Computed properties of Hf3NbN4 (Cmmm)

Hf3NbN4 was built from Zr3NbN4 (Cmmm; itself made from ZrN by substitution) by replacing Zr by Hf.

Method
Our DFT code relaxed the cell in PBEsol, with our DFT code's soft PAW datasets, plane waves to 420 eV, Gaussian smearing of 0.1 eV. A copy was also relaxed with the machine-learned potential PET-OMAD-S.

Computing times, on virtual CPUs of a shared Intel Xeon (Granite Rapids) server
Method | k-points | One run
PBEsol (our DFT code) | 7×7×12 | 2 min on 1 CPU
r2SCAN (VASP) | 7×7×12 | not given
PET-OMAD-S | n/a | 1.1 s on 1 CPU
One run is the wall time to compute the 8-atom cell from scratch, at fixed geometry with those k-points, plus any analysis of its bands, orbitals and charges, which differs between methods.

The density of states is a broadened average over interpolated bands, and can be 20% or more from the value at the Fermi level itself.

Structure
data_Hf3NbN4
_symmetry_space_group_name_H-M 'Cmmm'
_symmetry_Int_Tables_number 65
_cell_length_a 6.334
_cell_length_b 8.95
_cell_length_c 3.159
_cell_angle_alpha 90
_cell_angle_beta 90
_cell_angle_gamma 90
loop_
_atom_site_label
_atom_site_fract_x
_atom_site_fract_y
_atom_site_fract_z
N1 0.246 0 0
N2 0 0.2472 0.5
Hf1 0.25 0.25 0
Hf2 0 0 0.5
Nb1 0 0.5 0.5

Properties
Formation energy (eV/atom): PBEsol gives −1.709, PET-OMAD-S gives −1.756
Volume per atom (Å³): PBEsol gives 11.19, PET-OMAD-S gives 11.17
Bulk modulus (GPa): PBEsol gives 292, PET-OMAD-S gives 255
Density of states at E_F (states/eV per atom): PBEsol gives 0.36
Shear modulus (GPa): PBEsol gives 170, PET-OMAD-S gives 152
Debye temperature from elasticity (K): PBEsol gives 542, PET-OMAD-S gives 512
Highest phonon at Γ (cm⁻¹): PBEsol gives 553, PET-OMAD-S gives 575

It has no band gap in PBEsol, and the states at the Fermi level are mainly Hf d and Nb d.

Stability
At 0 K, PBEsol finds no imaginary vibration at the zone centre, though PET-OMAD-S finds it unstable, with imaginary vibration in a supercell of 64 atoms (down to 214i cm⁻¹).